Relaxed structures: NbAu

In NbAu, a fraction x of the Nb atoms was replaced by V. Every composition used one cell of 8 atoms with 4 of these sites, and the atoms and the lattice relaxed.

NbAu (P4/mmm), relaxed in PBEsol (our DFT code):
{"group": "P4/mmm", "cell": {"a": 2.848, "c": 4.181}, "sites": [["Au", "1d", 0.5, 0.5, 0.5], ["Nb", "1a", 0, 0, 0]]}

NbAu (P4/mmm), relaxed in r2SCAN+SOC (our DFT code):
{"group": "P4/mmm", "cell": {"a": 2.882, "c": 4.167}, "sites": [["Au", "1d", 0.5, 0.5, 0.5], ["Nb", "1a", 0, 0, 0]]}

NbAu (P4/mmm), relaxed in HSE06 (our DFT code):
{"group": "P4/mmm", "cell": {"a": 2.887, "c": 4.149}, "sites": [["Au", "1d", 0.5, 0.5, 0.5], ["Nb", "1a", 0, 0, 0]]}

NbAu (P4/mmm), relaxed in HISS (our DFT code):
{"group": "P4/mmm", "cell": {"a": 2.883, "c": 4.148}, "sites": [["Au", "1d", 0.5, 0.5, 0.5], ["Nb", "1a", 0, 0, 0]]}

NbAu (P4/mmm), relaxed in vdW-DF-C09 (SIESTA):
{"group": "P4/mmm", "cell": {"a": 2.861, "c": 4.175}, "sites": [["Au", "1d", 0.5, 0.5, 0.5], ["Nb", "1a", 0, 0, 0]]}

Nb3VAu4 (I4/mmm), spin-polarized, relaxed in PBEsol (our DFT code):
{"group": "I4/mmm", "cell": {"a": 5.618, "c": 8.361}, "sites": [["Au", "8f", 0.25, 0.25, 0.25], ["Nb", "2b", 0, 0, 0.5], ["Nb", "4c", 0, 0.5, 0], ["V", "2a", 0, 0, 0]]}

Nb3VAu4 (I4/mmm), spin-polarized, relaxed in HSE06 (our DFT code):
{"group": "I4/mmm", "cell": {"a": 5.757, "c": 8.249}, "sites": [["Au", "8f", 0.25, 0.25, 0.25], ["Nb", "2b", 0, 0, 0.5], ["Nb", "4c", 0, 0.5, 0], ["V", "2a", 0, 0, 0]]}

NbVAu2 (P4/mmm), relaxed in r2SCAN (our DFT code):
{"group": "P4/mmm", "cell": {"a": 3.964, "c": 4.156}, "sites": [["Au", "2e", 0, 0.5, 0.5], ["Nb", "1c", 0.5, 0.5, 0], ["V", "1a", 0, 0, 0]]}

NbVAu2 (P4/mmm), relaxed in PBEsol (our DFT code):
{"group": "P4/mmm", "cell": {"a": 3.874, "c": 4.235}, "sites": [["Au", "2e", 0, 0.5, 0.5], ["Nb", "1c", 0.5, 0.5, 0], ["V", "1a", 0, 0, 0]]}

NbVAu2 (P4/mmm), relaxed in mBEEF (VASP):
{"group": "P4/mmm", "cell": {"a": 3.948, "c": 4.083}, "sites": [["Au", "2e", 0, 0.5, 0.5], ["Nb", "1c", 0.5, 0.5, 0], ["V", "1a", 0, 0, 0]]}

NbVAu2 (P4/mmm), relaxed in r2SCAN+SOC (our DFT code):
{"group": "P4/mmm", "cell": {"a": 3.93, "c": 4.198}, "sites": [["Au", "2e", 0, 0.5, 0.5], ["Nb", "1c", 0.5, 0.5, 0], ["V", "1a", 0, 0, 0]]}

NbVAu2 (P4/mmm), relaxed in HSE06 (our DFT code):
{"group": "P4/mmm", "cell": {"a": 3.977, "c": 4.114}, "sites": [["Au", "2e", 0, 0.5, 0.5], ["Nb", "1c", 0.5, 0.5, 0], ["V", "1a", 0, 0, 0]]}

NbVAu2 (P4/mmm), relaxed in HISS (our DFT code):
{"group": "P4/mmm", "cell": {"a": 3.981, "c": 4.102}, "sites": [["Au", "2e", 0, 0.5, 0.5], ["Nb", "1c", 0.5, 0.5, 0], ["V", "1a", 0, 0, 0]]}

NbVAu2 (P4/mmm), relaxed in vdW-DF-C09 (SIESTA):
{"group": "P4/mmm", "cell": {"a": 3.898, "c": 4.222}, "sites": [["Au", "2e", 0, 0.5, 0.5], ["Nb", "1c", 0.5, 0.5, 0], ["V", "1a", 0, 0, 0]]}

NbV3Au4 (I4/mmm), spin-polarized, relaxed in PBEsol (our DFT code) (doubtful):
{"group": "I4/mmm", "cell": {"a": 5.494, "c": 8.246}, "sites": [["Au", "8f", 0.25, 0.25, 0.25], ["Nb", "2b", 0, 0, 0.5], ["V", "2a", 0, 0, 0], ["V", "4c", 0, 0.5, 0]]}

NbV3Au4 (I4/mmm), spin-polarized, relaxed in HSE06 (our DFT code):
{"group": "I4/mmm", "cell": {"a": 5.794, "c": 8.079}, "sites": [["Au", "8f", 0.25, 0.25, 0.25], ["Nb", "2b", 0, 0, 0.5], ["V", "2a", 0, 0, 0], ["V", "4c", 0, 0.5, 0]]}

VAu (P4/mmm), relaxed in mBEEF (VASP):
{"group": "P4/mmm", "cell": {"a": 2.686, "c": 4.102}, "sites": [["Au", "1d", 0.5, 0.5, 0.5], ["V", "1a", 0, 0, 0]]}

VAu (P4/mmm), relaxed in HSE06 (our DFT code):
{"group": "P4/mmm", "cell": {"a": 2.743, "c": 4.028}, "sites": [["Au", "1d", 0.5, 0.5, 0.5], ["V", "1a", 0, 0, 0]]}

VAu (P4/mmm), relaxed in HISS (our DFT code):
{"group": "P4/mmm", "cell": {"a": 2.739, "c": 4.039}, "sites": [["Au", "1d", 0.5, 0.5, 0.5], ["V", "1a", 0, 0, 0]]}
